Relaxed structures: Ta3Ni2

Films of Ta3Ni2 with (110) faces were cut to different thicknesses. Each has the bulk's composition, and bare surfaces. The in-plane lattice was held at the bulk's, and all atoms relaxed.

The (110) surface of Ta3Ni2 (I4/mmm), 4.5 Å film, relaxed in r2SCAN:
10
Lattice="4.4617 0 0 -2.2308 7.5617 0 0 0 15.2261" pbc="T T F"
Ta 2.231 0 6.516
Ta 0 1.739 6.556
Ni 2.231 3.021 6.641
Ni 0 4.541 6.641
Ta 2.231 5.823 6.556
Ni 0 3.021 8.585
Ni 2.231 4.541 8.585
Ta 0 0 8.71
Ta 2.231 1.739 8.67
Ta 0 5.823 8.67

The (110) surface of Ta3Ni2 (I4/mmm), 4.5 Å film, relaxed in PBEsol:
10
Lattice="4.4524 0 0 -2.2262 7.4768 0 0 0 15.2261" pbc="T T F"
Ta 2.226 0 6.524
Ta 0 1.714 6.555
Ni 2.226 2.993 6.635
Ni 0 4.483 6.635
Ta 2.226 5.763 6.555
Ni 0 2.993 8.591
Ni 2.226 4.483 8.591
Ta 0 0 8.702
Ta 2.226 1.714 8.672
Ta 0 5.763 8.672

The (110) surface of Ta3Ni2 (I4/mmm), 4.5 Å film, relaxed in r2SCAN+rVV10:
10
Lattice="4.4477 0 0 -2.2238 7.5418 0 0 0 15.2261" pbc="T T F"
Ta 2.224 0 6.52
Ta 0 1.738 6.553
Ni 2.224 3.016 6.642
Ni 0 4.526 6.642
Ta 2.224 5.804 6.553
Ni 0 3.016 8.584
Ni 2.224 4.526 8.584
Ta 0 0 8.706
Ta 2.224 1.738 8.674
Ta 0 5.804 8.674

The (110) surface of Ta3Ni2 (I4/mmm), 6.7 Å film, relaxed in r2SCAN:
15
Lattice="4.4617 0 0 -2.2308 7.5617 0 0 0 17.4522" pbc="T T F"
Ta 2.231 0 6.42
Ta 0 1.776 6.547
Ta 2.231 5.786 6.547
Ni 2.231 3.074 6.633
Ni 0 4.487 6.633
Ta 0 0 8.726
Ta 2.231 1.743 8.726
Ni 0 3.039 8.726
Ni 2.231 4.523 8.726
Ta 0 5.818 8.726
Ni 2.231 3.074 10.82
Ni 0 4.487 10.82
Ta 0 1.776 10.905
Ta 2.231 5.786 10.905
Ta 2.231 0 11.032

The (110) surface of Ta3Ni2 (I4/mmm), 6.7 Å film, relaxed in PBEsol:
15
Lattice="4.4524 0 0 -2.2262 7.4768 0 0 0 17.4522" pbc="T T F"
Ta 2.226 0 6.436
Ta 0 1.73 6.548
Ta 2.226 5.746 6.548
Ni 2.226 3.048 6.636
Ni 0 4.428 6.636
Ta 0 0 8.726
Ta 2.226 1.719 8.726
Ni 0 3.005 8.726
Ni 2.226 4.472 8.726
Ta 0 5.758 8.726
Ni 2.226 3.048 10.816
Ni 0 4.428 10.816
Ta 0 1.73 10.904
Ta 2.226 5.746 10.904
Ta 2.226 0 11.016

The (110) surface of Ta3Ni2 (I4/mmm), 6.7 Å film, relaxed in r2SCAN+rVV10:
15
Lattice="4.4477 0 0 -2.2238 7.5418 0 0 0 17.4522" pbc="T T F"
Ta 2.224 0 6.425
Ta 0 1.773 6.546
Ta 2.224 5.769 6.546
Ni 2.224 3.069 6.637
Ni 0 4.472 6.637
Ta 0 0 8.726
Ta 2.224 1.74 8.726
Ni 0 3.033 8.726
Ni 2.224 4.509 8.726
Ta 0 5.802 8.726
Ni 2.224 3.069 10.815
Ni 0 4.472 10.815
Ta 0 1.773 10.906
Ta 2.224 5.769 10.906
Ta 2.224 0 11.027

The (110) surface of Ta3Ni2 (I4/mmm), 8.9 Å film, relaxed in r2SCAN:
20
Lattice="4.4617 0 0 -2.2308 7.5617 0 0 0 19.6783" pbc="T T F"
Ta 2.231 0 6.494
Ta 0 1.806 6.541
Ta 2.231 5.756 6.541
Ni 2.231 3.072 6.621
Ni 0 4.49 6.621
Ta 0 0 8.677
Ta 2.231 1.776 8.71
Ni 0 3.068 8.716
Ni 2.231 4.494 8.716
Ta 0 5.786 8.71
Ta 2.231 0 11.001
Ta 0 1.776 10.968
Ni 2.231 3.068 10.962
Ni 0 4.494 10.962
Ta 2.231 5.786 10.968
Ta 2.231 1.806 13.138
Ni 0 3.072 13.057
Ni 2.231 4.49 13.057
Ta 0 5.756 13.138
Ta 0 0 13.184

The (110) surface of Ta3Ni2 (I4/mmm), 8.9 Å film, relaxed in PBEsol:
20
Lattice="4.4524 0 0 -2.2262 7.4768 0 0 0 19.6783" pbc="T T F"
Ta 2.226 0 6.492
Ta 0 1.765 6.547
Ta 2.226 5.712 6.547
Ni 2.226 3.041 6.626
Ni 0 4.435 6.626
Ta 0 0 8.69
Ta 2.226 1.74 8.711
Ni 0 3.034 8.725
Ni 2.226 4.443 8.725
Ta 0 5.737 8.711
Ta 2.226 0 10.989
Ta 0 1.74 10.968
Ni 2.226 3.034 10.953
Ni 0 4.443 10.953
Ta 2.226 5.737 10.968
Ta 2.226 1.765 13.131
Ni 0 3.041 13.052
Ni 2.226 4.435 13.052
Ta 0 5.712 13.131
Ta 0 0 13.186

The (110) surface of Ta3Ni2 (I4/mmm), 8.9 Å film, relaxed in r2SCAN+rVV10:
20
Lattice="4.4477 0 0 -2.2238 7.5418 0 0 0 19.6783" pbc="T T F"
Ta 2.224 0 6.501
Ta 0 1.802 6.543
Ta 2.224 5.74 6.543
Ni 2.224 3.067 6.629
Ni 0 4.474 6.629
Ta 0 0 8.679
Ta 2.224 1.771 8.714
Ni 0 3.062 8.721
Ni 2.224 4.48 8.721
Ta 0 5.77 8.714
Ta 2.224 0 10.999
Ta 0 1.771 10.964
Ni 2.224 3.062 10.957
Ni 0 4.48 10.957
Ta 2.224 5.77 10.964
Ni 0 3.067 13.049
Ni 2.224 4.474 13.049
Ta 2.224 1.802 13.135
Ta 0 5.74 13.135
Ta 0 0 13.178
